Crystal record: Cs18As2PSb3 (P-62m)

Cs18As2PSb3 was built from Rb6AsSb (P-6m2; itself made from Rb3As by substitution) by replacing Rb by Na, then replacing 33.3% of the As by P in an ordered pattern, then replacing Na by Cs.

The geometry is from PBEsol (VASP, 450 eV cutoff) under symmetry constraints. Values from the machine-learned potential PET-OMat-S follow a separate relaxation.

Computing times, on virtual CPUs of a shared server
Method | k-points | One run
PBEsol (VASP) | 4×4×3 | 2.6 min on 8 CPUs
PET-OMat-S | n/a | under 1 s on 1 CPU
One run is the wall time to compute the 24-atom cell from scratch, at fixed geometry with those k-points, plus any analysis of its bands, orbitals and charges, which differs between methods.

The density of states is a broadened average over interpolated bands, and can be 20% or more from the value at the Fermi level itself. The formation energy's elemental references include orthorhombic P.

data_Cs18As2PSb3
_symmetry_space_group_name_H-M 'P-62m'
_symmetry_Int_Tables_number 189
_cell_length_a 11.01
_cell_length_b 11.01
_cell_length_c 11.293
_cell_angle_alpha 90
_cell_angle_beta 90
_cell_angle_gamma 120
loop_
_atom_site_label
_atom_site_fract_x
_atom_site_fract_y
_atom_site_fract_z
P1 0 0 0
As1 0.3333 0.6667 0
Cs1 0 0 0.3239
Cs2 0.3333 0.6667 0.3279
Cs3 0 0.6646 0.1637
Cs4 0 0.3325 0.5
Cs5 0 0.3272 0
Sb1 0 0.6662 0.5

Property | Method and value
Formation energy (eV/atom) | PBEsol gives −0.317, PET-OMat-S gives −0.295
Volume per atom (Å³) | PBEsol gives 49.40, PET-OMat-S gives 54.48
Density of states within 0.4 eV of E_F (states/eV per atom) | PBEsol gives 0.20

It has no band gap in PBEsol.

At 0 K, PET-OMat-S finds it unstable, with imaginary vibration at the zone centre (down to 49i cm⁻¹).